Relaxed structures: WMoS3Te

In WMoS3Te, one Te atom in 4 was replaced by Sb, I or Bi. All runs used one cell of 24 atoms, in which the atoms and the lattice relaxed.

WMoS3Te (R3m), relaxed in r2SCAN+D3(BJ):
{"group": "R3m", "cell": {"a": 3.252, "c": 38.383}, "sites": [["Mo", "3a", 0, 0, 0.9931], ["S", "3a", 0, 0, 0.1296], ["S", "3a", 0, 0, 0.2094], ["S", "3a", 0, 0, 0.6209], ["Te", "3a", 0, 0, 0.7102], ["W", "3a", 0, 0, 0.5028]]}

WMoS3Te (R3m), relaxed in rVV10:
{"group": "R3m", "cell": {"a": 3.305, "c": 38.568}, "sites": [["Mo", "3a", 0, 0, 0.007], ["S", "3a", 0, 0, 0.3796], ["S", "3a", 0, 0, 0.7901], ["S", "3a", 0, 0, 0.8707], ["Te", "3a", 0, 0, 0.2894], ["W", "3a", 0, 0, 0.4971]]}

WMoS3Te (R3m), relaxed in r2SCAN+D3(BJ)-ATM:
{"group": "R3m", "cell": {"a": 3.257, "c": 38.816}, "sites": [["Mo", "3a", 0, 0, 0.9932], ["S", "3a", 0, 0, 0.13], ["S", "3a", 0, 0, 0.209], ["S", "3a", 0, 0, 0.6214], ["Te", "3a", 0, 0, 0.7097], ["W", "3a", 0, 0, 0.5028]]}

Sb substituting for Te in WMoS3Te (R3m), 1 in 4, relaxed in r2SCAN+D3(BJ):
{"group": "R3m", "cell": {"a": 6.494, "c": 38.216}, "sites": [["Mo", "3a", 0, 0, 0.008], ["Mo", "9b", 0.0047, 0.5023, 0.0083], ["S", "3a", 0, 0, 0.3806], ["S", "3a", 0, 0, 0.7897], ["S", "3a", 0, 0, 0.87], ["S", "9b", 0.0001, 0.5001, 0.3798], ["S", "9b", 0.0004, 0.5002, 0.7896], ["S", "9b", 0.1671, 0.3341, 0.2032], ["Sb", "3a", 0, 0, 0.2875], ["Te", "9b", 0.0007, 0.5003, 0.2906], ["W", "3a", 0, 0, 0.4962], ["W", "9b", 0.1667, 0.3335, 0.8298]]}

Sb substituting for Te in WMoS3Te (R3m), 1 in 4, relaxed in rVV10:
{"group": "R3m", "cell": {"a": 6.594, "c": 38.571}, "sites": [["Mo", "3a", 0, 0, 0.5079], ["Mo", "9b", 0.0058, 0.5029, 0.5082], ["S", "3a", 0, 0, 0.2896], ["S", "3a", 0, 0, 0.3703], ["S", "3a", 0, 0, 0.881], ["S", "9b", 0.0003, 0.5002, 0.88], ["S", "9b", 0.0005, 0.5002, 0.2895], ["S", "9b", 0.1671, 0.3342, 0.7035], ["Sb", "3a", 0, 0, 0.7866], ["Te", "9b", 0.0005, 0.5002, 0.7902], ["W", "3a", 0, 0, 0.9963], ["W", "9b", 0.1667, 0.3335, 0.3299]]}

Sb substituting for Te in WMoS3Te (R3m), 1 in 4, relaxed in r2SCAN+D3(BJ)-ATM:
{"group": "R3m", "cell": {"a": 6.504, "c": 38.626}, "sites": [["Mo", "3a", 0, 0, 0.9919], ["Mo", "9b", 0.1688, 0.3376, 0.3249], ["S", "3a", 0, 0, 0.1306], ["S", "3a", 0, 0, 0.21], ["S", "3a", 0, 0, 0.6199], ["S", "9b", 0, 0.5, 0.6206], ["S", "9b", 0.0007, 0.5004, 0.1307], ["S", "9b", 0.1669, 0.3337, 0.5434], ["Sb", "3a", 0, 0, 0.7118], ["Te", "9b", 0.167, 0.3341, 0.0421], ["W", "3a", 0, 0, 0.5038], ["W", "9b", 0.0001, 0.5001, 0.5036]]}

I substituting for Te in WMoS3Te (R3m), 1 in 4, relaxed in r2SCAN+D3(BJ):
{"group": "R3m", "cell": {"a": 6.495, "c": 38.539}, "sites": [["I", "3a", 0, 0, 0.786], ["Mo", "3a", 0, 0, 0.5072], ["Mo", "9b", 0.0084, 0.5042, 0.5073], ["S", "3a", 0, 0, 0.2906], ["S", "3a", 0, 0, 0.3703], ["S", "3a", 0, 0, 0.8803], ["S", "9b", 0, 0.5, 0.2906], ["S", "9b", 0.0048, 0.5024, 0.8791], ["S", "9b", 0.1667, 0.3334, 0.7036], ["Te", "9b", 0.1667, 0.3334, 0.1236], ["W", "3a", 0, 0, 0.9971], ["W", "9b", 0.0001, 0.5, 0.9972]]}

I substituting for Te in WMoS3Te (R3m), 1 in 4, relaxed in r2SCAN+D3(BJ)-ATM:
{"group": "R3m", "cell": {"a": 6.504, "c": 38.95}, "sites": [["I", "3a", 0, 0, 0.7136], ["Mo", "3a", 0, 0, 0.9928], ["Mo", "9b", 0.1715, 0.3431, 0.3261], ["S", "3a", 0, 0, 0.1301], ["S", "3a", 0, 0, 0.2089], ["S", "3a", 0, 0, 0.6199], ["S", "9b", 0.0001, 0.5001, 0.1301], ["S", "9b", 0.1667, 0.3334, 0.5423], ["S", "9b", 0.1692, 0.3383, 0.9547], ["Te", "9b", "1/6", 0.3333, 0.0425], ["W", "3a", 0, 0, 0.5029], ["W", "9b", 0.1667, 0.3334, 0.8362]]}

Bi substituting for Te in WMoS3Te (R3m), 1 in 4, spin-polarized, relaxed in r2SCAN+D3(BJ):
{"group": "R3m", "cell": {"a": 6.489, "c": 38.508}, "sites": [["Bi", "3a", 0, 0, 0.2159], ["Mo", "3a", 0, 0, 0.4919], ["Mo", "9b", 0.1691, 0.3382, 0.8249], ["S", "3a", 0, 0, 0.1194], ["S", "3a", 0, 0, 0.6302], ["S", "3a", 0, 0, 0.7099], ["S", "9b", 0.001, 0.5005, 0.6303], ["S", "9b", 0.1669, 0.3338, 0.0434], ["S", "9b", 0.1672, 0.3343, 0.4533], ["Te", "9b", 0.1668, 0.3336, 0.5423], ["W", "3a", 0, 0, 0.0037], ["W", "9b", 0, 0.5, 0.0034]]}

Bi substituting for Te in WMoS3Te (R3m), 1 in 4, spin-polarized, relaxed in rVV10:
{"group": "R3m", "cell": {"a": 6.593, "c": 38.789}, "sites": [["Bi", "3a", 0, 0, 0.7834], ["Mo", "3a", 0, 0, 0.5082], ["Mo", "9b", 0.005, 0.5025, 0.5086], ["S", "3a", 0, 0, 0.2898], ["S", "3a", 0, 0, 0.3701], ["S", "3a", 0, 0, 0.881], ["S", "9b", 0.0006, 0.5003, 0.2897], ["S", "9b", 0.0009, 0.5005, 0.8804], ["S", "9b", 0.1672, 0.3344, 0.7033], ["Te", "9b", 0.0002, 0.5001, 0.7907], ["W", "3a", 0, 0, 0.9963], ["W", "9b", 0, 0.5, 0.9966]]}

Bi substituting for Te in WMoS3Te (R3m), 1 in 4, spin-polarized, relaxed in r2SCAN+D3(BJ)-ATM:
{"group": "R3m", "cell": {"a": 6.498, "c": 38.943}, "sites": [["Bi", "3a", 0, 0, 0.7154], ["Mo", "3a", 0, 0, 0.9919], ["Mo", "9b", 0.1691, 0.3382, 0.325], ["S", "3a", 0, 0, 0.1306], ["S", "3a", 0, 0, 0.2095], ["S", "3a", 0, 0, 0.6199], ["S", "9b", 0.0009, 0.5004, 0.1308], ["S", "9b", 0.1669, 0.3338, 0.5429], ["S", "9b", 0.1672, 0.3343, 0.9538], ["Te", "9b", 0.1668, 0.3335, 0.0418], ["W", "3a", 0, 0, 0.5037], ["W", "9b", 0.1667, 0.3333, 0.8368]]}
